Relaxed structures: Y2RhPd

One point defect at a time was put into Y2RhPd: Y vacancy; Pd vacancy. The perfect cell has 32 atoms. Its lattice was held, and the atoms relaxed.

Y2RhPd (P4/mmm), relaxed in r2SCAN:
{"group": "P4/mmm", "cell": {"a": 3.454, "c": 6.927}, "sites": [["Pd", "1d", 0.5, 0.5, 0.5], ["Rh", "1c", 0.5, 0.5, 0], ["Y", "2g", 0, 0, 0.2429]]}

Y2RhPd (P4/mmm), relaxed in PBEsol:
{"group": "P4/mmm", "cell": {"a": 3.421, "c": 6.852}, "sites": [["Pd", "1d", 0.5, 0.5, 0.5], ["Rh", "1c", 0.5, 0.5, 0], ["Y", "2g", 0, 0, 0.2431]]}

A neutral Y vacancy in Y2RhPd (P4/mmm), 32-atom cell, relaxed in r2SCAN:
{"group": "I4mm", "cell": {"a": 9.769, "c": 13.855}, "sites": [["Pd", "8d", 0, 0.2433, 0.7478], ["Pd", "8d", 0, 0.2563, 0.2557], ["Rh", "8d", 0, 0.2482, 0.5011], ["Rh", "8d", 0, 0.2678, 0.9939], ["Y", "2a", 0, 0, 0.3731], ["Y", "2a", 0, 0, 0.6231], ["Y", "2a", 0, 0, 0.9072], ["Y", "4b", 0, 0.5, 0.1207], ["Y", "4b", 0, 0.5, 0.3745], ["Y", "8c", 0.2341, 0.2341, 0.1203], ["Y", "8c", 0.2496, 0.2496, 0.8775]]}

A neutral Y vacancy in Y2RhPd (P4/mmm), 32-atom cell, relaxed in PBEsol:
{"group": "I4mm", "cell": {"a": 9.677, "c": 13.704}, "sites": [["Pd", "8d", 0, 0.2428, 0.7481], ["Pd", "8d", 0, 0.2553, 0.2553], ["Rh", "8d", 0, 0.2484, 0.5012], ["Rh", "8d", 0, 0.2682, 0.9938], ["Y", "2a", 0, 0, 0.3731], ["Y", "2a", 0, 0, 0.623], ["Y", "2a", 0, 0, 0.9066], ["Y", "4b", 0, 0.5, 0.1212], ["Y", "4b", 0, 0.5, 0.3742], ["Y", "8c", 0.2349, 0.2349, 0.1205], ["Y", "8c", 0.2496, 0.2496, 0.8773]]}

A neutral Pd vacancy in Y2RhPd (P4/mmm), 32-atom cell, relaxed in r2SCAN:
{"group": "I4/mmm", "cell": {"a": 9.769, "c": 13.855}, "sites": [["Pd", "2b", 0, 0, 0.5], ["Pd", "4c", 0, 0.5, 0], ["Pd", "8h", 0.2489, 0.2489, 0.5], ["Rh", "4d", 0, 0.5, 0.25], ["Rh", "4e", 0, 0, 0.2509], ["Rh", "8f", 0.25, 0.25, 0.25], ["Y", "16n", 0, 0.249, 0.1286], ["Y", "16n", 0, 0.2509, 0.3715]]}

A neutral Pd vacancy in Y2RhPd (P4/mmm), 32-atom cell, relaxed in PBEsol:
{"group": "I4/mmm", "cell": {"a": 9.677, "c": 13.704}, "sites": [["Pd", "2b", 0, 0, 0.5], ["Pd", "4c", 0, 0.5, 0], ["Pd", "8h", 0.2483, 0.2483, 0.5], ["Rh", "4d", 0, 0.5, 0.25], ["Rh", "4e", 0, 0, 0.2515], ["Rh", "8f", 0.25, 0.25, 0.25], ["Y", "16n", 0, 0.2488, 0.1284], ["Y", "16n", 0, 0.251, 0.3715]]}
